TaMoSi (Fmmm)

TaMoSi was derived from TaNbSi (Fmmm) by replacing Nb by Mo.

Method
Structure relaxed by r2SCAN in a DFT program. Relaxed separately: the hybrid HSE06.

Computing times, on virtual CPUs of a shared AMD EPYC server
Method | k-points | One run
r2SCAN | 10×10×10 | 65 s on 1 CPU
r2SCAN+SOC | 10×10×10 | 65 s on 2 CPUs
HSE06 | 8×8×8 | 38 s on 6 CPUs
HISS | 8×8×8 | 38 s on 6 CPUs
PBEsol+DMFT (w2dynamics) | 8×8×8 | not given
One run is the wall time to compute the 6-atom cell from scratch, at fixed geometry with those k-points, plus any analysis of its bands, orbitals and charges, which differs between methods. DMFT's k-points and times are for primitive cells, which can have fewer atoms, and one run covers its bands and all the iterations of its loop.

The plasma energy is the unscreened one, from the bands' slopes on the Fermi surface, which was sampled on a fine grid of its own, and not on the k-mesh. It is not the plasmon's energy, which is shifted by transitions between bands. Among metals that have been measured, Drude fits to optical data mostly come within 10% of such values for simple and noble metals. They are up to about 40% lower for transition metals and their compounds, and lower still for strongly correlated ones. The mean over directions is a root mean square. Spin-orbit coupling can matter with Ta: in tests on metals with 5d elements, it lowered the plasma energy by 5% typically and 17% at most. The resistivity is only the part that phonons cause in a perfect, ordered crystal, by the Boltzmann equation with harmonic phonons and no thermal expansion. In tests, half of 74 compounds measured 1.1 to 2 times r2SCAN's value, or 1.2 to 2.1 times PBEsol's, in part from their defects. A quarter measured more, carbides often several times as much, and a few about a third less than was computed. Spin-orbit coupling is left out, and can matter with Ta: in tests with Ta, W, Re, Ir and Pt, leaving it out put the resistivity 4 to 36% low. With a mean free path under about 3 nm a real metal's resistivity begins to saturate. That is left out, and may be why PBEsol puts titanium's and vanadium's about 25% high. Vanadium's is 60% high in r2SCAN, which makes its coupling too strong. The mean over directions is the inverse of the mean conductivity, and is near a polycrystal's value. HSE06 tends to make a metal's bands too wide and its moments too large, so a GGA is often nearer to measurement.

Properties
Formation energy (eV/atom): r2SCAN gives −0.436, HSE06 gives −0.455
Volume per atom (Å³): r2SCAN gives 15.21, HSE06 gives 15.11
Resistivity from phonons at 300 K (mean over directions), in μΩ cm: r2SCAN gives 61.9
Drude plasma energy (mean over directions), in eV: r2SCAN gives 3.90

It has no band gap in r2SCAN, and the states at the Fermi level are mainly Mo d and Ta d. It has none in HSE06 or HISS either. Dynamical mean-field theory (PBEsol+DMFT in w2dynamics; U = 3.2 eV and J = 0.53 eV on Mo d) describes the paramagnet at 600 K. Such results depend on U and J. The paramagnet is a Fermi liquid. It has a mass enhancement of 1.1 and no large unscreened d moment.

Stability
At 0 K, r2SCAN finds no imaginary vibration in a supercell of 48 atoms.

Structure
The crystal is orthorhombic (Fmmm). Its primitive cell in POSCAR format:
TaMoSi
1.0
0 4.303 4.2317
2.506 0 4.2317
2.506 4.303 0
Si Mo Ta
2 2 2
Direct
0.75 0.75 0.75
0.25 0.25 0.25
0.6602 0.3398 0.6602
0.3398 0.6602 0.3398
0.1619 0.1619 0.8381
0.8381 0.8381 0.1619